Trigonal CoPtGeSi3 from first principles

CoPtGeSi3 was built from CoNiGeSi3 (R3m; itself made from CoNiSi4 by substitution) by replacing Ni by Pt.

Method
Our DFT code relaxed the cell in r2SCAN, with our DFT code's soft PAW datasets, plane waves to 500 eV, Gaussian smearing of 0.1 eV. A copy was also relaxed with the hybrid HSE06 (our DFT code) and PBEsol (our DFT code).

Computing times, on virtual CPUs of a shared AMD EPYC server
Method | k-points | One run
r2SCAN (our DFT code) | 11×11×11 | 86 s on 1 CPU
PBEsol (our DFT code) | 11×11×11 | 57 s on 1 CPU
r2SCAN (our DFT code, second run) | 11×11×11 | 56 s on 1 CPU
r2SCAN-L (VASP) | 11×11×11 | not given
HSE06 (our DFT code) | 9×9×9 | 66 s on 6 CPUs
HSE12+SOC (our DFT code) | 9×9×9 | 4.4 min on 16 CPUs
RPA@r2SCAN (VASP) | n/a | not given
One run is the wall time to compute the 6-atom cell from scratch, at fixed geometry with those k-points, plus any analysis of its bands, orbitals and charges, which differs between methods. The RPA's time for a cell covers about twenty starts of its program, on the primitive cell and several k-meshes, which count as one run.

The properties listed below are for a state with no moment on Co. HSE06 tends to make a metal's bands too wide and its moments too large, so a GGA is often nearer to measurement. The density of states is a broadened average over interpolated bands, and can be 20% or more from the value at the Fermi level itself.

Structure
data_CoPtGeSi3
_symmetry_space_group_name_H-M 'R3m'
_symmetry_Int_Tables_number 160
_cell_length_a 3.867
_cell_length_b 3.867
_cell_length_c 20.378
_cell_angle_alpha 90
_cell_angle_beta 90
_cell_angle_gamma 120
loop_
_atom_site_label
_atom_site_fract_x
_atom_site_fract_y
_atom_site_fract_z
Si1 0 0 0.3659
Si2 0 0 0.8879
Si3 0 0 0.6289
Co1 0 0 0.9984
Pt1 0 0 0.5059
Ge1 0 0 0.1129

Stability
At 0 K, PBEsol finds no imaginary vibration at the zone centre. The RPA's numerical error is about 5 meV per atom in a crystal with a clear gap and 15 in one without, or at times three times that, so it doesn't resolve smaller differences. Its formation energies count from magnetic elements whose own energies can be 0.1 to 0.2 eV per atom off. In RPA@r2SCAN (VASP), at the r2SCAN geometry, this crystal's formation energy from the elements is −0.283 eV/atom.

Properties
Property | r2SCAN | HSE06 | PBEsol
Formation energy (eV/atom) | −0.356 | −0.356 | −0.476
Volume per atom (Å³) | 14.66 | 14.52 | 14.62
Bulk modulus (GPa) | 162 | 169 | 163
Density of states at E_F (states/eV per atom) | 0.20 | 0.15 | 0.21
Shear modulus (GPa) | 46 | 46 | 45
Debye temperature from elasticity (K) | 333 | 335 | 330

It has no band gap in r2SCAN. It has none in HSE06 or HSE12+SOC either.